Relaxed structures: CaAgZn

Films of CaAgZn with (001) faces were cut to different thicknesses. Each has the bulk's composition, and bare surfaces. Indices refer to the conventional cell of the ordered crystal (C2/m). The in-plane lattice was held at the bulk's, and all atoms relaxed.

CaAgZn (C2/m), relaxed in PBEsol (Quantum ESPRESSO):
{"group": "C2/m", "cell": {"a": 10.537, "b": 4.55, "c": 7.183, "beta": 132.79}, "sites": [["Ag", "4i", 0.1712, 0, 0.735], ["Ca", "4i", 0.0517, 0.5, 0.3052], ["Zn", "4i", 0.1576, 0, 0.101]]}

The (001) surface of CaAgZn (C2/m), 5.3 Å film, relaxed in PBEsol (Quantum ESPRESSO):
6
Lattice="4.55 0 0 -2.275 5.2686 0 0 0 16.2283" pbc="T T F"
Ca 2.275 3.958 6.503
Ag 0 1.847 7.043
Zn 2.275 0.68 7.425
Zn 0 3.838 8.803
Ag 2.275 2.672 9.186
Ca 0 0.56 9.726

The (001) surface of CaAgZn (C2/m), 10.6 Å film, relaxed in PBEsol (Quantum ESPRESSO):
12
Lattice="4.55 0 0 -2.275 5.2686 0 0 0 21.513" pbc="T T F"
Ca 2.275 3.931 6.52
Ag 0 1.835 6.923
Zn 2.275 0.771 7.458
Zn 0 3.802 8.652
Ag 2.275 2.737 9.503
Ca 0 0.58 9.738
Ca 0 3.564 11.775
Ag 2.275 1.406 12.01
Zn 0 0.341 12.861
Zn 2.275 3.373 14.055
Ag 0 2.309 14.59
Ca 2.275 0.213 14.993

The (001) surface of CaAgZn (C2/m), 15.9 Å film, relaxed in PBEsol (Quantum ESPRESSO):
18
Lattice="4.55 0 0 -2.275 5.2686 0 0 0 26.7977" pbc="T T F"
Ca 2.275 3.923 6.517
Ag 0 1.828 6.919
Zn 2.275 0.763 7.453
Zn 0 3.797 8.649
Ag 2.275 2.723 9.479
Ca 0 0.57 9.736
Ca 0 3.566 11.786
Ag 2.275 1.42 11.981
Zn 0 0.426 12.865
Zn 2.275 3.343 13.933
Ag 0 2.349 14.817
Ca 2.275 0.203 15.012
Ca 2.275 3.199 17.062
Ag 0 1.045 17.319
Zn 0 5.24 18.149
Zn 0 3.006 19.345
Ag 2.275 1.94 19.878
Ca 2.275 5.114 20.281

The (001) surface of CaAgZn (C2/m), 21.1 Å film, relaxed in PBEsol (Quantum ESPRESSO):
24
Lattice="4.55 0 0 -2.275 5.2686 0 0 0 32.0824" pbc="T T F"
Ca 2.275 3.917 6.523
Ag 0 1.823 6.924
Zn 2.275 0.756 7.46
Zn 0 3.791 8.652
Ag 2.275 2.717 9.48
Ca 0 0.562 9.735
Ca 0 3.559 11.782
Ag 2.275 1.413 11.986
Zn 0 0.414 12.863
Zn 2.275 3.339 13.931
Ag 0 2.344 14.799
Ca 2.275 0.194 15.011
Ca 2.275 3.2 17.072
Ag 0 1.05 17.283
Zn 2.275 0.055 18.151
Zn 0 2.98 19.219
Ag 2.275 1.98 20.096
Ca 2.275 5.103 20.3
Ca 0 2.832 22.348
Ag 2.275 0.676 22.602
Zn 2.275 4.872 23.431
Zn 2.275 2.638 24.623
Ag 0 1.571 25.159
Ca 0 4.746 25.559
